Relaxed structures: Pd2Al

Films of Pd2Al were cut with (001), (100), (110) or (101) faces. Each has the bulk's composition, and bare surfaces. The in-plane lattice was held at the bulk's, and all atoms relaxed.

Pd2Al (I4/mmm), relaxed in r2SCAN:
{"group": "I4/mmm", "cell": {"a": 2.944, "c": 9.933}, "sites": [["Al", "2a", 0, 0, 0], ["Pd", "4e", 0, 0, 0.3496]]}

Pd2Al (I4/mmm), relaxed in PBEsol:
{"group": "I4/mmm", "cell": {"a": 2.932, "c": 9.861}, "sites": [["Al", "2a", 0, 0, 0], ["Pd", "4e", 0, 0, 0.3488]]}

Pd2Al (I4/mmm), relaxed in r2SCAN+rVV10:
{"group": "I4/mmm", "cell": {"a": 2.934, "c": 9.893}, "sites": [["Al", "2a", 0, 0, 0], ["Pd", "4e", 0, 0, 0.3492]]}

The (001) surface of Pd2Al (I4/mmm), 14.8 Å film, relaxed in r2SCAN:
9
Lattice="2.9437 0 0 0 2.9437 0 0 0 25.8434" pbc="T T F"
Pd 0 0 6.442
Al 1.472 1.472 7.902
Pd 0 0 9.447
Pd 1.472 1.472 11.424
Al 0 0 12.922
Pd 1.472 1.472 14.42
Pd 0 0 16.397
Al 1.472 1.472 17.941
Pd 0 0 19.401

The (001) surface of Pd2Al (I4/mmm), 14.8 Å film, relaxed in PBEsol:
9
Lattice="2.9322 0 0 0 2.9322 0 0 0 25.8434" pbc="T T F"
Pd 0 0 6.482
Al 1.466 1.466 7.937
Pd 0 0 9.481
Pd 1.466 1.466 11.427
Al 0 0 12.922
Pd 1.466 1.466 14.416
Pd 0 0 16.362
Al 1.466 1.466 17.906
Pd 0 0 19.362

The (001) surface of Pd2Al (I4/mmm), 14.8 Å film, relaxed in r2SCAN+rVV10:
9
Lattice="2.9338 0 0 0 2.9338 0 0 0 25.8434" pbc="T T F"
Pd 0 0 6.458
Al 1.467 1.467 7.92
Pd 0 0 9.463
Pd 1.467 1.467 11.425
Al 0 0 12.922
Pd 1.467 1.467 14.418
Pd 0 0 16.38
Al 1.467 1.467 17.924
Pd 0 0 19.385

The (100) surface of Pd2Al (I4/mmm), 13.2 Å film, relaxed in r2SCAN:
27
Lattice="9.9329 0 0 0 2.9437 0 0 0 24.7288" pbc="T T F"
Pd 1.488 1.472 6.57
Al 4.966 1.472 6.615
Pd 8.445 1.472 6.57
Al 0 0 7.881
Pd 3.45 0 7.914
Pd 6.483 0 7.914
Pd 1.481 1.472 9.436
Al 4.966 1.472 9.443
Pd 8.452 1.472 9.436
Al 0 0 10.895
Pd 3.474 0 10.887
Pd 6.459 0 10.887
Pd 1.496 1.472 12.364
Al 4.966 1.472 12.364
Pd 8.436 1.472 12.364
Al 0 0 13.833
Pd 3.474 0 13.841
Pd 6.459 0 13.841
Pd 1.481 1.472 15.293
Al 4.966 1.472 15.286
Pd 8.452 1.472 15.293
Al 0 0 16.848
Pd 3.45 0 16.815
Pd 6.483 0 16.815
Al 4.966 1.472 18.114
Pd 1.488 1.472 18.159
Pd 8.445 1.472 18.159

The (100) surface of Pd2Al (I4/mmm), 13.2 Å film, relaxed in PBEsol:
27
Lattice="9.8614 0 0 0 2.9322 0 0 0 24.7288" pbc="T T F"
Pd 1.499 1.466 6.592
Al 4.931 1.466 6.613
Pd 8.363 1.466 6.592
Al 0 0 7.886
Pd 3.424 0 7.94
Pd 6.438 0 7.94
Pd 1.478 1.466 9.444
Pd 8.383 1.466 9.444
Al 4.931 1.466 9.454
Al 0 0 10.897
Pd 3.439 0 10.895
Pd 6.422 0 10.895
Pd 1.491 1.466 12.364
Al 4.931 1.466 12.364
Pd 8.37 1.466 12.364
Al 0 0 13.832
Pd 3.439 0 13.834
Pd 6.422 0 13.834
Pd 1.478 1.466 15.284
Al 4.931 1.466 15.275
Pd 8.383 1.466 15.284
Al 0 0 16.843
Pd 3.424 0 16.788
Pd 6.438 0 16.788
Pd 1.499 1.466 18.136
Al 4.931 1.466 18.115
Pd 8.363 1.466 18.136

The (100) surface of Pd2Al (I4/mmm), 13.2 Å film, relaxed in r2SCAN+rVV10:
27
Lattice="9.8923 0 0 0 2.9338 0 0 0 24.7288" pbc="T T F"
Pd 1.487 1.467 6.581
Al 4.946 1.467 6.611
Pd 8.405 1.467 6.581
Al 0 0 7.892
Pd 3.435 0 7.928
Pd 6.457 0 7.928
Pd 1.479 1.467 9.443
Al 4.946 1.467 9.448
Pd 8.413 1.467 9.443
Al 0 0 10.899
Pd 3.456 0 10.892
Pd 6.437 0 10.892
Pd 1.494 1.467 12.364
Al 4.946 1.467 12.364
Pd 8.398 1.467 12.364
Al 0 0 13.83
Pd 3.456 0 13.837
Pd 6.437 0 13.837
Pd 1.479 1.467 15.285
Al 4.946 1.467 15.28
Pd 8.413 1.467 15.285
Al 0 0 16.836
Pd 3.435 0 16.8
Pd 6.457 0 16.8
Pd 1.487 1.467 18.148
Al 4.946 1.467 18.117
Pd 8.405 1.467 18.148

The (110) surface of Pd2Al (I4/mmm), 14.5 Å film, relaxed in r2SCAN:
21
Lattice="4.163 0 0 -2.0815 4.9665 0 0 0 25.4403" pbc="T T F"
Al 2.081 0 6.44
Pd 0 1.463 6.565
Pd 2.081 3.504 6.565
Al 0 0 8.554
Pd 2.081 1.507 8.575
Pd 0 3.46 8.575
Al 2.081 0 10.64
Pd 0 1.488 10.646
Pd 2.081 3.479 10.646
Al 0 0 12.72
Pd 2.081 1.494 12.72
Pd 0 3.473 12.72
Al 2.081 0 14.8
Pd 0 1.488 14.795
Pd 2.081 3.479 14.795
Al 0 0 16.886
Pd 2.081 1.507 16.866
Pd 0 3.46 16.866
Pd 0 1.463 18.875
Pd 2.081 3.504 18.875
Al 2.081 0 19

The (110) surface of Pd2Al (I4/mmm), 14.5 Å film, relaxed in PBEsol:
21
Lattice="4.1467 0 0 -2.0734 4.9307 0 0 0 25.4403" pbc="T T F"
Al 2.073 0 6.434
Pd 0 1.465 6.595
Pd 2.073 3.465 6.595
Al 0 0 8.573
Pd 2.073 1.501 8.587
Pd 0 3.43 8.587
Al 2.073 0 10.648
Pd 0 1.487 10.652
Pd 2.073 3.444 10.652
Al 0 0 12.72
Pd 2.073 1.491 12.72
Pd 0 3.44 12.72
Al 2.073 0 14.793
Pd 0 1.487 14.788
Pd 2.073 3.444 14.788
Al 0 0 16.868
Pd 2.073 1.501 16.853
Pd 0 3.43 16.853
Pd 0 1.465 18.845
Pd 2.073 3.465 18.845
Al 2.073 0 19.006

The (110) surface of Pd2Al (I4/mmm), 14.5 Å film, relaxed in r2SCAN+rVV10:
21
Lattice="4.149 0 0 -2.0745 4.9461 0 0 0 25.4403" pbc="T T F"
Al 2.074 0 6.443
Pd 0 1.464 6.582
Pd 2.074 3.483 6.582
Al 0 0 8.565
Pd 2.074 1.502 8.588
Pd 0 3.444 8.588
Al 2.074 0 10.647
Pd 0 1.486 10.652
Pd 2.074 3.46 10.652
Al 0 0 12.72
Pd 2.074 1.492 12.72
Pd 0 3.454 12.72
Al 2.074 0 14.793
Pd 0 1.486 14.788
Pd 2.074 3.46 14.788
Al 0 0 16.875
Pd 2.074 1.502 16.853
Pd 0 3.444 16.853
Pd 0 1.464 18.858
Pd 2.074 3.483 18.858
Al 2.074 0 18.997

The (101) surface of Pd2Al (I4/mmm), 14.1 Å film, relaxed in r2SCAN:
15
Lattice="2.9437 0 0 -1.4718 5.18 0 0 0 26.2031" pbc="T T F"
Pd 1.472 0.91 6.61
Al 1.472 4.317 7.428
Pd 0 2.5 8.379
Pd 1.472 0.155 9.318
Al 1.472 3.48 10.27
Pd 0 1.647 11.269
Pd 0 4.503 12.108
Al 1.472 2.655 13.102
Pd 0 0.808 14.095
Pd 0 3.664 14.934
Al 1.472 1.831 15.933
Pd 1.472 5.156 16.885
Pd 0 2.81 17.825
Al 1.472 0.994 18.775
Pd 1.472 4.401 19.593

The (101) surface of Pd2Al (I4/mmm), 14.1 Å film, relaxed in PBEsol:
15
Lattice="2.9322 0 0 -1.4661 5.1441 0 0 0 26.2031" pbc="T T F"
Pd 1.466 0.938 6.655
Al 1.466 4.281 7.427
Pd 0 2.482 8.419
Pd 1.466 0.164 9.328
Al 1.466 3.469 10.286
Pd 0 1.631 11.272
Pd 0 4.483 12.117
Al 1.466 2.637 13.102
Pd 0 0.791 14.086
Pd 0 3.643 14.931
Al 1.466 1.805 15.917
Pd 1.466 5.11 16.875
Pd 0 2.792 17.784
Al 1.466 0.993 18.776
Pd 1.466 4.336 19.548

The (101) surface of Pd2Al (I4/mmm), 14.1 Å film, relaxed in r2SCAN+rVV10:
15
Lattice="2.9338 0 0 -1.4669 5.1591 0 0 0 26.2031" pbc="T T F"
Pd 1.467 0.919 6.63
Al 1.467 4.294 7.431
Pd 0 2.487 8.402
Pd 1.467 0.157 9.326
Al 1.467 3.471 10.28
Pd 0 1.637 11.273
Pd 0 4.49 12.114
Al 1.467 2.645 13.102
Pd 0 0.799 14.089
Pd 0 3.652 14.93
Al 1.467 1.818 15.923
Pd 1.467 5.132 16.877
Pd 0 2.802 17.801
Al 1.467 0.995 18.772
Pd 1.467 4.37 19.573
